CeIr2P2 (I4/mmm)

This crystal was built from CeNi2P2 (I4/mmm) by replacing Ni by Ir.

Method
The geometry is from PBEsol (GPAW, 600 eV cutoff) under symmetry constraints. Values from the machine-learned potential PET-OMat-S follow a separate relaxation.

Computing times, on virtual CPUs of a shared Intel Xeon server
Method | k-points | One run
PBEsol (GPAW) | 10×10×10 | 3.3 min on 4 CPUs
PET-OMat-S | n/a | under 1 s on 1 CPU
One run is the wall time to compute the 5-atom cell from scratch, at fixed geometry with those k-points, plus any analysis of its bands, orbitals and charges, which differs between methods.

The formation energy's elemental references include orthorhombic P. The density of states is a broadened average over interpolated bands, and can be 20% or more from the value at the Fermi level itself.

Properties
Property | Method and value
Formation energy (eV/atom) | PBEsol gives −0.933, PET-OMat-S gives −0.928
Volume per atom (Å³) | PBEsol gives 15.95, PET-OMat-S gives 16.27
Bulk modulus (GPa) | PET-OMat-S gives 164
Density of states at E_F (states/eV per atom) | PBEsol gives 1.00

It has no band gap in PBEsol, and the states at the Fermi level are mainly Ce f.

Stability
At 0 K, PET-OMat-S finds no imaginary vibration in a supercell of 40 atoms.

Structure
data_CeIr2P2
_symmetry_space_group_name_H-M 'I4/mmm'
_symmetry_Int_Tables_number 139
_cell_length_a 3.922
_cell_length_b 3.922
_cell_length_c 10.367
_cell_angle_alpha 90
_cell_angle_beta 90
_cell_angle_gamma 90
loop_
_atom_site_label
_atom_site_fract_x
_atom_site_fract_y
_atom_site_fract_z
P1 0 0 0.3829
Ir1 0 0.5 0.25
Ce1 0 0 0